Crystal record: Ag4NiPtSe4 (Cm)

This crystal was derived from Na2PtSe2 (Cmc21) by replacing 50% of the Pt by Ni in an ordered pattern, then replacing Na by Ag.

We optimised the atoms and lattice with plane-wave PBEsol in VASP, keeping the symmetry. We then ran r2SCAN (GPAW) on the result. For comparison we relaxed it with the machine-learned potential SevenNet-l3i5.

Computing times, on virtual CPUs of a shared Intel Xeon server
Method | k-points | One run
PBEsol (VASP) | 9×9×3 | not given
r2SCAN (GPAW) | 9×9×3 | 13 min on 8 CPUs
SevenNet-l3i5 | n/a | under 1 s on 1 CPU
One run is the wall time to compute the 10-atom cell from scratch, at fixed geometry with those k-points, plus any analysis of its bands, orbitals and charges, which differs between methods.

A machine-learned potential finds that this structure, once disturbed, distorts and gains at least 14 meV per atom. The properties listed below are for a state with no moment on Ni. Spin-orbit coupling is left out of the properties listed below, though the crystal holds Pt.

The crystal is monoclinic (Cm). Its primitive cell in JSON:
{"lattice_angstrom": [[1.757, -4.7519, -0.027], [1.757, 4.7519, 0.027], [0.0, 0.0628, 11.4239]], "species": ["Ag", "Ag", "Ag", "Ag", "Se", "Se", "Se", "Se", "Ni", "Pt"], "fractional": [[0.8941, 0.1059, 0.9768], [0.0966, 0.9034, 0.4882], [0.6291, 0.3709, 0.2771], [0.3801, 0.6199, 0.7771], [0.8966, 0.1034, 0.2266], [0.11, 0.89, 0.7358], [0.8267, 0.1733, 0.5265], [0.1658, 0.8342, 0.0071], [0.6383, 0.3617, 0.8712], [0.3627, 0.6373, 0.3771]]}

Band gap (eV): PBEsol gives 0.00, r2SCAN gives 0.13
Formation energy (eV/atom): PBEsol gives −0.107, SevenNet-l3i5 gives −0.134
Volume per atom (Å³): PBEsol gives 19.08, SevenNet-l3i5 gives 21.45

It has no band gap in PBEsol.

At 0 K, SevenNet-l3i5 finds a vibration that is very soft or unstable.